Relaxed structures: Y12AlSn3

Shear strain was applied to Y12AlSn3 between [110] and [001]. The strain is the decrease of the right angle between them, in hundredths of a radian. Only the atoms relaxed in the strained cells.

Y12AlSn3 (P4/mmm), +1.12% shear strain between [110] and [001], relaxed in r2SCAN (VASP):
{"group": "C2/m", "cell": {"a": 6.818, "b": 6.818, "c": 19.289, "beta": 90.64}, "sites": [["Al", "2b", 0, 0.5, 0], ["Sn", "2d", 0, 0.5, 0.5], ["Sn", "4i", 0.0004, 0.5, 0.2487], ["Y", "2a", 0, 0, 0], ["Y", "2c", 0, 0, 0.5], ["Y", "4i", 0.0007, 0, 0.2486], ["Y", "8j", 0.2493, 0.2499, 0.8778], ["Y", "8j", 0.2496, 0.2501, 0.6258]]}

Y12AlSn3 (P4/mmm), +1.12% shear strain between [110] and [001], relaxed in PBEsol (VASP):
{"group": "C2/m", "cell": {"a": 6.707, "b": 6.707, "c": 18.956, "beta": 90.64}, "sites": [["Al", "2b", 0, 0.5, 0], ["Sn", "2d", 0, 0.5, 0.5], ["Sn", "4i", 0.0002, 0.5, 0.2486], ["Y", "2a", 0, 0, 0], ["Y", "2c", 0, 0, 0.5], ["Y", "4i", 0.0003, 0, 0.249], ["Y", "8j", 0.2497, 0.2499, 0.877], ["Y", "8j", 0.2498, 0.25, 0.6254]]}

Y12AlSn3 (P4/mmm), +2.25% shear strain between [110] and [001], relaxed in r2SCAN (VASP):
{"group": "C2/m", "cell": {"a": 6.818, "b": 6.818, "c": 19.29, "beta": 91.29}, "sites": [["Al", "2b", 0, 0.5, 0], ["Sn", "2d", 0, 0.5, 0.5], ["Sn", "4i", 0.0009, 0.5, 0.2487], ["Y", "2a", 0, 0, 0], ["Y", "2c", 0, 0, 0.5], ["Y", "4i", 0.0013, 0, 0.2486], ["Y", "8j", 0.2486, 0.2499, 0.8778], ["Y", "8j", 0.2491, 0.2501, 0.6258]]}

Y12AlSn3 (P4/mmm), +2.25% shear strain between [110] and [001], relaxed in PBEsol (VASP):
{"group": "C2/m", "cell": {"a": 6.707, "b": 6.707, "c": 18.957, "beta": 91.29}, "sites": [["Al", "2b", 0, 0.5, 0], ["Sn", "2d", 0, 0.5, 0.5], ["Sn", "4i", 0.0004, 0.5, 0.2486], ["Y", "2a", 0, 0, 0], ["Y", "2c", 0, 0, 0.5], ["Y", "4i", 0.0006, 0, 0.249], ["Y", "8j", 0.2494, 0.2498, 0.8771], ["Y", "8j", 0.2497, 0.2501, 0.6255]]}

Y12AlSn3 (P4/mmm), +3.38% shear strain between [110] and [001], relaxed in r2SCAN (VASP):
{"group": "C2/m", "cell": {"a": 6.819, "b": 6.818, "c": 19.291, "beta": 91.94}, "sites": [["Al", "2b", 0, 0.5, 0], ["Sn", "2d", 0, 0.5, 0.5], ["Sn", "4i", 0.0013, 0.5, 0.2487], ["Y", "2a", 0, 0, 0], ["Y", "2c", 0, 0, 0.5], ["Y", "4i", 0.0019, 0, 0.2486], ["Y", "8j", 0.248, 0.2499, 0.8779], ["Y", "8j", 0.2488, 0.2502, 0.6258]]}

Y12AlSn3 (P4/mmm), +3.38% shear strain between [110] and [001], relaxed in PBEsol (VASP):
{"group": "C2/m", "cell": {"a": 6.708, "b": 6.707, "c": 18.958, "beta": 91.94}, "sites": [["Al", "2b", 0, 0.5, 0], ["Sn", "2d", 0, 0.5, 0.5], ["Sn", "4i", 0.0006, 0.5, 0.2485], ["Y", "2a", 0, 0, 0], ["Y", "2c", 0, 0, 0.5], ["Y", "4i", 0.0009, 0, 0.2489], ["Y", "8j", 0.249, 0.2497, 0.8771], ["Y", "8j", 0.2495, 0.2501, 0.6255]]}
